Relaxed structures: SiC

One point defect at a time was put into SiC: Ag interstitial; Co interstitial. The perfect cell has 72 atoms. Its lattice was held, and the atoms relaxed.

A neutral Ag interstitial in SiC (P63mc), 72-atom cell, relaxed in r2SCAN:
{"group": "P3m1", "cell": {"a": 9.233, "c": 10.076}, "sites": [["Ag", "1a", 0, 0, 0.3541], ["C", "1a", 0, 0, 0.9378], ["C", "1b", "1/3", "2/3", 0.9383], ["C", "1c", "2/3", "1/3", 0.9354], ["C", "3d", 0.1108, 0.5554, 0.1878], ["C", "3d", 0.1111, 0.5556, 0.6871], ["C", "3d", 0.1118, 0.2237, 0.6921], ["C", "3d", 0.1137, 0.2274, 0.1823], ["C", "3d", 0.2236, 0.4473, 0.4376], ["C", "3d", 0.2367, 0.1183, 0.4455], ["C", "3d", 0.446, 0.223, 0.6889], ["C", "3d", 0.4539, 0.227, 0.1824], ["C", "3d", 0.5559, 0.1117, 0.4377], ["C", "6e", 0.3347, 0.0006, 0.9376], ["Si", "1a", 0, 0, 0.7512], ["Si", "1b", "1/3", "2/3", 0.7501], ["Si", "1c", "2/3", "1/3", 0.7506], ["Si", "3d", 0.1104, 0.5552, 0.5], ["Si", "3d", 0.1112, 0.5556, 0.0003], ["Si", "3d", 0.1118, 0.2237, 0.9968], ["Si", "3d", 0.1176, 0.2351, 0.5094], ["Si", "3d", 0.2228, 0.4455, 0.2491], ["Si", "3d", 0.2409, 0.1205, 0.2382], ["Si", "3d", 0.4467, 0.2233, 0.9962], ["Si", "3d", 0.4508, 0.2254, 0.5028], ["Si", "3d", 0.5553, 0.1107, 0.2501], ["Si", "6e", 0.3354, 0.0009, 0.7511]]}

A neutral Ag interstitial in SiC (P63mc), 72-atom cell, relaxed in PBEsol:
{"group": "P3m1", "cell": {"a": 9.234, "c": 10.076}, "sites": [["Ag", "1a", 0, 0, 0.3561], ["C", "1a", 0, 0, 0.9379], ["C", "1b", "1/3", "2/3", 0.9382], ["C", "1c", "2/3", "1/3", 0.9352], ["C", "3d", 0.1108, 0.5554, 0.1878], ["C", "3d", 0.1112, 0.5556, 0.687], ["C", "3d", 0.1118, 0.2236, 0.6923], ["C", "3d", 0.1134, 0.2268, 0.1827], ["C", "3d", 0.2238, 0.4476, 0.4374], ["C", "3d", 0.2368, 0.1184, 0.4449], ["C", "3d", 0.4458, 0.2229, 0.6889], ["C", "3d", 0.4544, 0.2272, 0.1822], ["C", "3d", 0.5558, 0.1116, 0.4376], ["C", "6e", 0.3346, 0.0005, 0.9377], ["Si", "1a", 0, 0, 0.7512], ["Si", "1b", "1/3", "2/3", 0.7502], ["Si", "1c", "2/3", "1/3", 0.7504], ["Si", "3d", 0.1103, 0.5552, 0.5], ["Si", "3d", 0.1112, 0.5556, 0.0004], ["Si", "3d", 0.1118, 0.2235, 0.9969], ["Si", "3d", 0.1178, 0.2356, 0.5094], ["Si", "3d", 0.2227, 0.4454, 0.2491], ["Si", "3d", 0.241, 0.1205, 0.2383], ["Si", "3d", 0.4467, 0.2233, 0.996], ["Si", "3d", 0.451, 0.2255, 0.5028], ["Si", "3d", 0.5553, 0.1106, 0.2501], ["Si", "6e", 0.3354, 0.0009, 0.751]]}

A neutral Ag interstitial in SiC (P63mc), 72-atom cell, relaxed in r2SCAN+rVV10:
{"group": "P3m1", "cell": {"a": 9.223, "c": 10.067}, "sites": [["Ag", "1a", 0, 0, 0.3539], ["C", "1a", 0, 0, 0.9378], ["C", "1b", "1/3", "2/3", 0.9383], ["C", "1c", "2/3", "1/3", 0.9354], ["C", "3d", 0.1108, 0.5554, 0.1878], ["C", "3d", 0.1111, 0.5556, 0.6871], ["C", "3d", 0.1118, 0.2236, 0.6921], ["C", "3d", 0.1137, 0.2273, 0.1824], ["C", "3d", 0.2236, 0.4473, 0.4376], ["C", "3d", 0.2367, 0.1183, 0.4455], ["C", "3d", 0.446, 0.223, 0.6889], ["C", "3d", 0.4541, 0.227, 0.1824], ["C", "3d", 0.5559, 0.1117, 0.4377], ["C", "6e", 0.3347, 0.0006, 0.9376], ["Si", "1a", 0, 0, 0.7512], ["Si", "1b", "1/3", "2/3", 0.7501], ["Si", "1c", "2/3", "1/3", 0.7506], ["Si", "3d", 0.1104, 0.5552, 0.5], ["Si", "3d", 0.1112, 0.5556, 0.0003], ["Si", "3d", 0.1118, 0.2236, 0.9968], ["Si", "3d", 0.1176, 0.2351, 0.5094], ["Si", "3d", 0.2228, 0.4455, 0.2491], ["Si", "3d", 0.2411, 0.1205, 0.2383], ["Si", "3d", 0.4467, 0.2233, 0.9962], ["Si", "3d", 0.4509, 0.2254, 0.5029], ["Si", "3d", 0.5553, 0.1107, 0.2501], ["Si", "6e", 0.3354, 0.0009, 0.7511]]}

A neutral Co interstitial in SiC (P63mc), 72-atom cell, spin-polarized, relaxed in r2SCAN:
{"group": "P3m1", "cell": {"a": 9.233, "c": 10.076}, "sites": [["C", "1a", 0, 0, 0.9374], ["C", "1b", "1/3", "2/3", 0.9378], ["C", "1c", "2/3", "1/3", 0.9387], ["C", "3d", 0.109, 0.5545, 0.1852], ["C", "3d", 0.1093, 0.5547, 0.691], ["C", "3d", 0.11, 0.2201, 0.1857], ["C", "3d", 0.1108, 0.2216, 0.6885], ["C", "3d", 0.2156, 0.4312, 0.4373], ["C", "3d", 0.2215, 0.1108, 0.4385], ["C", "3d", 0.4443, 0.2221, 0.1882], ["C", "3d", 0.4444, 0.2222, 0.6876], ["C", "3d", 0.5572, 0.1144, 0.438], ["C", "6e", 0.3329, 0.0004, 0.9385], ["Co", "1b", "1/3", "2/3", 0.4065], ["Si", "1a", 0, 0, 0.7511], ["Si", "1b", "1/3", "2/3", 0.7498], ["Si", "1c", "2/3", "1/3", 0.7505], ["Si", "3d", 0.0989, 0.5494, 0.5073], ["Si", "3d", 0.1098, 0.2196, 0.5015], ["Si", "3d", 0.1104, 0.5552, 0.999], ["Si", "3d", 0.1106, 0.2212, 0.9995], ["Si", "3d", 0.2206, 0.4411, 0.2468], ["Si", "3d", 0.2217, 0.1109, 0.2503], ["Si", "3d", 0.4434, 0.2217, 0.5002], ["Si", "3d", 0.4443, 0.2221, 0.0009], ["Si", "3d", 0.5555, 0.1111, 0.2497], ["Si", "6e", 0.3326, 0.0008, 0.7514]]}

A neutral Co interstitial in SiC (P63mc), 72-atom cell, spin-polarized, relaxed in PBEsol:
{"group": "P3m1", "cell": {"a": 9.234, "c": 10.076}, "sites": [["C", "1a", 0, 0, 0.9374], ["C", "1b", "1/3", "2/3", 0.9376], ["C", "1c", "2/3", "1/3", 0.9387], ["C", "3d", 0.109, 0.5545, 0.185], ["C", "3d", 0.1092, 0.5546, 0.6914], ["C", "3d", 0.1101, 0.2202, 0.1857], ["C", "3d", 0.1108, 0.2216, 0.6885], ["C", "3d", 0.216, 0.432, 0.4371], ["C", "3d", 0.2216, 0.1108, 0.4384], ["C", "3d", 0.4443, 0.2221, 0.1882], ["C", "3d", 0.4444, 0.2222, 0.6875], ["C", "3d", 0.5573, 0.1146, 0.4378], ["C", "6e", 0.3329, 0.0005, 0.9385], ["Co", "1b", "1/3", "2/3", 0.4078], ["Si", "1a", 0, 0, 0.7511], ["Si", "1b", "1/3", "2/3", 0.7497], ["Si", "1c", "2/3", "1/3", 0.7505], ["Si", "3d", 0.0982, 0.5491, 0.5077], ["Si", "3d", 0.1099, 0.2197, 0.5015], ["Si", "3d", 0.1104, 0.5552, 0.9987], ["Si", "3d", 0.1106, 0.2211, 0.9996], ["Si", "3d", 0.2209, 0.4418, 0.2467], ["Si", "3d", 0.2217, 0.1109, 0.2502], ["Si", "3d", 0.4433, 0.2216, 0.5002], ["Si", "3d", 0.4443, 0.2221, 0.0009], ["Si", "3d", 0.5555, 0.1109, 0.2495], ["Si", "6e", 0.3325, 0.0009, 0.7515]]}

A neutral Co interstitial in SiC (P63mc), 72-atom cell, spin-polarized, relaxed in r2SCAN+rVV10:
{"group": "P3m1", "cell": {"a": 9.223, "c": 10.067}, "sites": [["C", "1a", 0, 0, 0.9374], ["C", "1b", "1/3", "2/3", 0.9378], ["C", "1c", "2/3", "1/3", 0.9387], ["C", "3d", 0.109, 0.5545, 0.1853], ["C", "3d", 0.1094, 0.5547, 0.691], ["C", "3d", 0.11, 0.22, 0.1857], ["C", "3d", 0.1108, 0.2216, 0.6885], ["C", "3d", 0.2156, 0.4312, 0.4373], ["C", "3d", 0.2215, 0.1108, 0.4385], ["C", "3d", 0.4443, 0.2221, 0.1882], ["C", "3d", 0.4444, 0.2222, 0.6876], ["C", "3d", 0.5572, 0.1144, 0.438], ["C", "6e", 0.3329, 0.0004, 0.9385], ["Co", "1b", "1/3", "2/3", 0.4061], ["Si", "1a", 0, 0, 0.7511], ["Si", "1b", "1/3", "2/3", 0.7498], ["Si", "1c", "2/3", "1/3", 0.7505], ["Si", "3d", 0.0989, 0.5494, 0.5073], ["Si", "3d", 0.1098, 0.2196, 0.5015], ["Si", "3d", 0.1104, 0.5552, 0.999], ["Si", "3d", 0.1106, 0.2211, 0.9995], ["Si", "3d", 0.2205, 0.441, 0.2468], ["Si", "3d", 0.2218, 0.1109, 0.2503], ["Si", "3d", 0.4434, 0.2217, 0.5002], ["Si", "3d", 0.4443, 0.2221, 0.0009], ["Si", "3d", 0.5555, 0.1111, 0.2498], ["Si", "6e", 0.3326, 0.0008, 0.7514]]}
